Relaxed structures: Ta2Nb3N5

Biaxial strain was applied to Ta2Nb3N5 in the (0001) plane. Positive strain is tensile. The atoms and the rest of the lattice relaxed, so that the only stress is the imposed one.

Ta2Nb3N5 (P-6m2), relaxed in PBE:
{"group": "P-6m2", "cell": {"a": 2.957, "c": 14.447}, "sites": [["N", "1d", "1/3", "2/3", 0.5], ["N", "2h", "1/3", "2/3", 0.1007], ["N", "2h", "1/3", "2/3", 0.2994], ["Nb", "1e", "2/3", "1/3", 0], ["Nb", "2i", "2/3", "1/3", 0.4002], ["Ta", "2i", "2/3", "1/3", 0.2001]]}

Ta2Nb3N5 (P-6m2), -0.75% biaxial strain in the (0001) plane, relaxed in PBE:
{"group": "P-6m2", "cell": {"a": 2.935, "c": 14.485}, "sites": [["N", "1d", "1/3", "2/3", 0.5], ["N", "2h", "1/3", "2/3", 0.1006], ["N", "2h", "1/3", "2/3", 0.2994], ["Nb", "1e", "2/3", "1/3", 0], ["Nb", "2i", "2/3", "1/3", 0.4002], ["Ta", "2i", "2/3", "1/3", 0.2001]]}

Ta2Nb3N5 (P-6m2), -0.75% biaxial strain in the (0001) plane, relaxed in r2SCAN:
{"group": "P-6m2", "cell": {"a": 2.924, "c": 14.439}, "sites": [["N", "1d", "1/3", "2/3", 0.5], ["N", "2h", "1/3", "2/3", 0.1008], ["N", "2h", "1/3", "2/3", 0.2991], ["Nb", "1e", "2/3", "1/3", 0], ["Nb", "2i", "2/3", "1/3", 0.4], ["Ta", "2i", "2/3", "1/3", 0.2]]}

Ta2Nb3N5 (P-6m2), -1.5% biaxial strain in the (0001) plane, relaxed in PBE:
{"group": "P-6m2", "cell": {"a": 2.913, "c": 14.526}, "sites": [["N", "1d", "1/3", "2/3", 0.5], ["N", "2h", "1/3", "2/3", 0.1006], ["N", "2h", "1/3", "2/3", 0.2995], ["Nb", "1e", "2/3", "1/3", 0], ["Nb", "2i", "2/3", "1/3", 0.4002], ["Ta", "2i", "2/3", "1/3", 0.2001]]}

Ta2Nb3N5 (P-6m2), -1.5% biaxial strain in the (0001) plane, relaxed in r2SCAN:
{"group": "P-6m2", "cell": {"a": 2.902, "c": 14.479}, "sites": [["N", "1d", "1/3", "2/3", 0.5], ["N", "2h", "1/3", "2/3", 0.1008], ["N", "2h", "1/3", "2/3", 0.2992], ["Nb", "1e", "2/3", "1/3", 0], ["Nb", "2i", "2/3", "1/3", 0.4], ["Ta", "2i", "2/3", "1/3", 0.2]]}

Ta2Nb3N5 (P-6m2), -2.25% biaxial strain in the (0001) plane, relaxed in PBE:
{"group": "P-6m2", "cell": {"a": 2.891, "c": 14.568}, "sites": [["N", "1d", "1/3", "2/3", 0.5], ["N", "2h", "1/3", "2/3", 0.1006], ["N", "2h", "1/3", "2/3", 0.2995], ["Nb", "1e", "2/3", "1/3", 0], ["Nb", "2i", "2/3", "1/3", 0.4002], ["Ta", "2i", "2/3", "1/3", 0.2001]]}

Ta2Nb3N5 (P-6m2), -2.25% biaxial strain in the (0001) plane, relaxed in r2SCAN:
{"group": "P-6m2", "cell": {"a": 2.88, "c": 14.521}, "sites": [["N", "1d", "1/3", "2/3", 0.5], ["N", "2h", "1/3", "2/3", 0.1007], ["N", "2h", "1/3", "2/3", 0.2992], ["Nb", "1e", "2/3", "1/3", 0], ["Nb", "2i", "2/3", "1/3", 0.4], ["Ta", "2i", "2/3", "1/3", 0.2]]}

Ta2Nb3N5 (P-6m2), -2.25% biaxial strain in the (0001) plane, other dimensions held, relaxed in PBE:
{"group": "P-6m2", "cell": {"a": 2.891, "c": 14.447}, "sites": [["N", "1d", "1/3", "2/3", 0.5], ["N", "2h", "1/3", "2/3", 0.1005], ["N", "2h", "1/3", "2/3", 0.2996], ["Nb", "1e", "2/3", "1/3", 0], ["Nb", "2i", "2/3", "1/3", 0.4002], ["Ta", "2i", "2/3", "1/3", 0.2001]]}

Ta2Nb3N5 (P-6m2), -2.25% biaxial strain in the (0001) plane, other dimensions held, relaxed in r2SCAN:
{"group": "P-6m2", "cell": {"a": 2.88, "c": 14.401}, "sites": [["N", "1d", "1/3", "2/3", 0.5], ["N", "2h", "1/3", "2/3", 0.1007], ["N", "2h", "1/3", "2/3", 0.2993], ["Nb", "1e", "2/3", "1/3", 0], ["Nb", "2i", "2/3", "1/3", 0.4], ["Ta", "2i", "2/3", "1/3", 0.2]]}
